Relaxed structures: Hf3Co4Ge4

In Hf3Co4Ge4, every Hf atom was replaced by Nb or Ta. Each began in the structure of Hf3Co4Ge4, and the atoms and the lattice relaxed within its symmetry.

Hf3Co4Ge4 (Immm), relaxed in BEEF-vdW (VASP):
{"group": "Immm", "cell": {"a": 3.819, "b": 6.632, "c": 12.912}, "sites": [["Co", "8l", 0, 0.2986, 0.3234], ["Ge", "4h", 0, 0.1994, 0.5], ["Ge", "4i", 0, 0, 0.2148], ["Hf", "2a", 0, 0, 0], ["Hf", "4j", 0, 0.5, 0.1291]]}

Hf3Co4Ge4 (Immm), relaxed in HSE06 (our DFT code):
{"group": "Immm", "cell": {"a": 3.782, "b": 6.565, "c": 12.793}, "sites": [["Co", "8l", 0, 0.2967, 0.3215], ["Ge", "4h", 0, 0.1996, 0.5], ["Ge", "4i", 0, 0, 0.2127], ["Hf", "2a", 0, 0, 0], ["Hf", "4j", 0, 0.5, 0.1321]]}

Nb3Co4Ge4 (Immm), relaxed in BEEF-vdW (VASP):
{"group": "Immm", "cell": {"a": 3.793, "b": 6.526, "c": 12.562}, "sites": [["Co", "8l", 0, 0.297, 0.3217], ["Ge", "4h", 0, 0.2023, 0.5], ["Ge", "4i", 0, 0, 0.2128], ["Nb", "2a", 0, 0, 0], ["Nb", "4j", 0, 0.5, 0.1256]]}

Nb3Co4Ge4 (Immm), relaxed in HSE06 (our DFT code):
{"group": "Immm", "cell": {"a": 3.748, "b": 6.448, "c": 12.346}, "sites": [["Co", "8l", 0, 0.2967, 0.3208], ["Ge", "4h", 0, 0.2022, 0.5], ["Ge", "4i", 0, 0, 0.2121], ["Nb", "2a", 0, 0, 0], ["Nb", "4j", 0, 0.5, 0.1263]]}

Ta3Co4Ge4 (Immm), relaxed in BEEF-vdW (VASP):
{"group": "Immm", "cell": {"a": 3.783, "b": 6.522, "c": 12.528}, "sites": [["Co", "8l", 0, 0.2963, 0.3222], ["Ge", "4h", 0, 0.2022, 0.5], ["Ge", "4i", 0, 0, 0.2128], ["Ta", "2a", 0, 0, 0], ["Ta", "4j", 0, 0.5, 0.1263]]}

Ta3Co4Ge4 (Immm), relaxed in HSE06 (our DFT code):
{"group": "Immm", "cell": {"a": 3.741, "b": 6.442, "c": 12.329}, "sites": [["Co", "8l", 0, 0.2963, 0.3213], ["Ge", "4h", 0, 0.2019, 0.5], ["Ge", "4i", 0, 0, 0.2124], ["Ta", "2a", 0, 0, 0], ["Ta", "4j", 0, 0.5, 0.127]]}

Nb3Co4Ge4 (Immm), held on the lattice of Hf3Co4Ge4, relaxed in r2SCAN (our DFT code):
{"group": "Immm", "cell": {"a": 3.793, "b": 6.575, "c": 12.78}, "sites": [["Co", "8l", 0, 0.2955, 0.3213], ["Ge", "4h", 0, 0.2027, 0.5], ["Ge", "4i", 0, 0, 0.2123], ["Nb", "2a", 0, 0, 0], ["Nb", "4j", 0, 0.5, 0.1276]]}

Nb3Co4Ge4 (Immm), held on the lattice of Hf3Co4Ge4, relaxed in PBEsol (our DFT code):
{"group": "Immm", "cell": {"a": 3.778, "b": 6.538, "c": 12.726}, "sites": [["Co", "8l", 0, 0.2959, 0.3217], ["Ge", "4h", 0, 0.2027, 0.5], ["Ge", "4i", 0, 0, 0.2128], ["Nb", "2a", 0, 0, 0], ["Nb", "4j", 0, 0.5, 0.127]]}

Nb3Co4Ge4 (Immm), held on the lattice of Hf3Co4Ge4, relaxed in BEEF-vdW (VASP):
{"group": "Immm", "cell": {"a": 3.819, "b": 6.632, "c": 12.912}, "sites": [["Co", "8l", 0, 0.2953, 0.3219], ["Ge", "4h", 0, 0.2024, 0.5], ["Ge", "4i", 0, 0, 0.2127], ["Nb", "2a", 0, 0, 0], ["Nb", "4j", 0, 0.5, 0.1267]]}

Nb3Co4Ge4 (Immm), held on the lattice of Hf3Co4Ge4, relaxed in HSE06 (our DFT code):
{"group": "Immm", "cell": {"a": 3.782, "b": 6.565, "c": 12.795}, "sites": [["Co", "8l", 0, 0.2948, 0.3207], ["Ge", "4h", 0, 0.202, 0.5], ["Ge", "4i", 0, 0, 0.2118], ["Nb", "2a", 0, 0, 0], ["Nb", "4j", 0, 0.5, 0.1277]]}
